Relaxed structures: Ti3C2Si

The amount of La in Ti3C2Si was varied, by putting it in place of one Ti atom (6-fold site) in cells of 36 and 12 atoms. In each cell the atoms and the lattice relaxed.

La substituting for Ti (6-fold site) in Ti3C2Si (P63/mmc), 5.56% La, relaxed in r2SCAN (our DFT code):
{"group": "P-31m", "cell": {"a": 5.408, "c": 17.947}, "sites": [["C", "6k", 0, 0.3333, 0.571], ["C", "6k", 0, 0.3568, 0.9166], ["La", "1a", 0, 0, 0], ["Si", "2e", 0, 0, 0.2563], ["Si", "4h", "1/3", "2/3", 0.2557], ["Ti", "1b", 0, 0, 0.5], ["Ti", "2c", "1/3", "2/3", 0], ["Ti", "2d", "1/3", "2/3", 0.5], ["Ti", "6k", 0, 0.3307, 0.1433], ["Ti", "6k", 0, 0.3335, 0.3684]]}

La substituting for Ti (6-fold site) in Ti3C2Si (P63/mmc), 5.56% La, relaxed in PBEsol (our DFT code):
{"group": "P-31m", "cell": {"a": 5.357, "c": 17.852}, "sites": [["C", "6k", 0, 0.3333, 0.5707], ["C", "6k", 0, 0.3562, 0.9169], ["La", "1a", 0, 0, 0], ["Si", "2e", 0, 0, 0.2564], ["Si", "4h", "1/3", "2/3", 0.2557], ["Ti", "1b", 0, 0, 0.5], ["Ti", "2c", "1/3", "2/3", 0], ["Ti", "2d", "1/3", "2/3", 0.5], ["Ti", "6k", 0, 0.3299, 0.1433], ["Ti", "6k", 0, 0.3335, 0.3687]]}

La substituting for Ti (6-fold site) in Ti3C2Si (P63/mmc), 5.56% La, relaxed in HSE06 (our DFT code):
{"group": "P-31m", "cell": {"a": 5.375, "c": 17.876}, "sites": [["C", "6k", 0, 0.3333, 0.5709], ["C", "6k", 0, 0.3571, 0.9167], ["La", "1a", 0, 0, 0], ["Si", "2e", 0, 0, 0.2564], ["Si", "4h", "1/3", "2/3", 0.2557], ["Ti", "1b", 0, 0, 0.5], ["Ti", "2c", "1/3", "2/3", 0], ["Ti", "2d", "1/3", "2/3", 0.5], ["Ti", "6k", 0, 0.3306, 0.1429], ["Ti", "6k", 0, 0.3335, 0.3687]]}

La substituting for Ti (6-fold site) in Ti3C2Si (P63/mmc), 5.56% La, relaxed in HISS (our DFT code):
{"group": "P-31m", "cell": {"a": 5.357, "c": 17.81}, "sites": [["C", "6k", 0, 0.3333, 0.571], ["C", "6k", 0, 0.3581, 0.9166], ["La", "1a", 0, 0, 0], ["Si", "2e", 0, 0, 0.2564], ["Si", "4h", "1/3", "2/3", 0.2558], ["Ti", "1b", 0, 0, 0.5], ["Ti", "2c", "1/3", "2/3", 0], ["Ti", "2d", "1/3", "2/3", 0.5], ["Ti", "6k", 0, 0.3309, 0.143], ["Ti", "6k", 0, 0.3335, 0.3685]]}

La substituting for Ti (6-fold site) in Ti3C2Si (P63/mmc), 16.7% La, relaxed in r2SCAN (our DFT code):
12
Lattice="3.1453 0 0 -1.5726 2.7239 0 0 0 18.8065" pbc="T T T"
La 0 0 0
C 1.573 0.908 1.996
Ti 0 1.816 2.95
Si 0 0 5.04
Ti 0 1.816 7.044
C 1.573 0.908 8.132
Ti 0 0 9.403
C 0 1.816 10.675
Ti 1.573 0.908 11.762
Si 0 0 13.767
Ti 1.573 0.908 15.856
C 0 1.816 16.811

La substituting for Ti (6-fold site) in Ti3C2Si (P63/mmc), 16.7% La, relaxed in PBEsol (our DFT code):
12
Lattice="3.1139 0 0 -1.557 2.6967 0 0 0 18.6655" pbc="T T T"
La 0 0 0
C 1.557 0.899 1.965
Ti 0 1.798 2.929
Si 0 0 4.993
Ti 0 1.798 6.992
C 1.557 0.899 8.074
Ti 0 0 9.333
C 0 1.798 10.591
Ti 1.557 0.899 11.674
Si 0 0 13.673
Ti 1.557 0.899 15.737
C 0 1.798 16.701

La substituting for Ti (6-fold site) in Ti3C2Si (P63/mmc), 16.7% La, relaxed in r2SCAN+rVV10 (VASP):
12
Lattice="3.1421 0 0 -1.571 2.7211 0 0 0 18.7505" pbc="T T T"
La 0 0 0
C 1.571 0.907 1.984
Ti 0 1.814 2.947
Si 0 0 5.021
Ti 0 1.814 7.015
C 1.571 0.907 8.106
Ti 0 0 9.375
C 0 1.814 10.644
Ti 1.571 0.907 11.736
Si 0 0 13.729
Ti 1.571 0.907 15.804
C 0 1.814 16.767

La substituting for Ti (6-fold site) in Ti3C2Si (P63/mmc), 16.7% La, relaxed in HSE06 (our DFT code):
12
Lattice="3.1281 0 0 -1.5641 2.709 0 0 0 18.7321" pbc="T T T"
La 0 0 0
C 1.564 0.903 1.98
Ti 0 1.806 2.929
Si 0 0 5.02
Ti 0 1.806 7.023
C 1.564 0.903 8.101
Ti 0 0 9.366
C 0 1.806 10.631
Ti 1.564 0.903 11.709
Si 0 0 13.712
Ti 1.564 0.903 15.804
C 0 1.806 16.752

La substituting for Ti (6-fold site) in Ti3C2Si (P63/mmc), 16.7% La, relaxed in HISS (our DFT code):
12
Lattice="3.1182 0 0 -1.5591 2.7004 0 0 0 18.6949" pbc="T T T"
La 0 0 0
C 1.559 0.9 1.987
Ti 0 1.8 2.924
Si 0 0 5.017
Ti 0 1.8 7.011
C 1.559 0.9 8.085
Ti 0 0 9.347
C 0 1.8 10.609
Ti 1.559 0.9 11.684
Si 0 0 13.678
Ti 1.559 0.9 15.77
C 0 1.8 16.708
